Monoclinic FeCoSn2 from first principles

The starting structure is Materials Project mp-1225200.

Method
VASP relaxed the atoms and the lattice in PBE, with PBE PAW potentials (Fe_pv, Co, Sn_d), a 520 eV cutoff, Gaussian smearing of 0.1 eV and 5×6×3 k-points along the computed cell's own vectors. The spins are collinear and spin–orbit coupling is left out, so no moment has an orbital part. An atom's moment is the part within a sphere round it, so the atoms' moments needn't add up to the cell's. In a test, such moments on V to Ni lay typically 0.2 to 0.4 μB from measured ordered moments. In a test, a search of spin orders like the one below ended with antiparallel spins for three in four known antiferromagnets, and with parallel ones for seven in eight ferromagnets.

Computing times, on virtual CPUs of a shared server
Method | k-points | Work | Runs | Total CPU time
PBE (VASP) | 5×6×3 | 1 cell of 12 atoms, relaxed | 9 | 12 h
A total includes any relaxation, mostly from another method's geometry, and further runs for band edges, spin states, other properties or references, whose cells and meshes can differ.

The PBE formation energy is against the pure elements, each relaxed by the same method, and has no fitted corrections. In a test on known compounds, such values lay typically 0.05 eV per atom from measured enthalpies, and over 0.18 in one case of ten. It doesn't show whether the crystal is stable against other compounds.

Structure
The crystal is monoclinic, P2/m (No. 10), with a = 5.163 Å, b = 4.333 Å, c = 9.392 Å, β = 90.2°. These and the sites are of the conventional cell, and the computed one has 12 atoms.

Element | Site | Position | Spin moment in PBE (μB)
Fe | 1g | 1/2, 0, 1/2 | 1.63
Fe | 1d | 1/2, 0, 0 | 1.80
Fe | 1c | 0, 0, 1/2 | 1.58
Co | 2m | 0.7436, 0, 0.2490 | −0.29
Co | 1a | 0, 0, 0 | 0.57
Sn | 2n | 0.7509, 1/2, 0.0883 | −0.03
Sn | 2n | 0.2505, 1/2, 0.5873 | −0.05
Sn | 2m | 0.2443, 0, 0.2506 | −0.07

Results
Net spin moment of the 12-atom cell: PBE gives 4.63 μB
Formation energy: PBE gives −0.025 eV/atom
Volume: PBE gives 17.51 Å³ per atom

In PBE the state given has antiparallel spins that don't cancel, and no gap or one of under 0.1 eV. Its spins started with sizes of 3 μB on Fe and 2.5 μB on Co. The crystal was first relaxed from a start with parallel spins, and two other patterns of signs were then tried at that geometry. The first state is the one given. The nearest other had antiparallel spins that cancel, and lay 2 meV per atom of Co or Fe above it. So small a difference leaves the true order open. The relaxation kept the symmetry of the atoms and their starting spins. Any distortions of under 0.02 Å were then averaged out.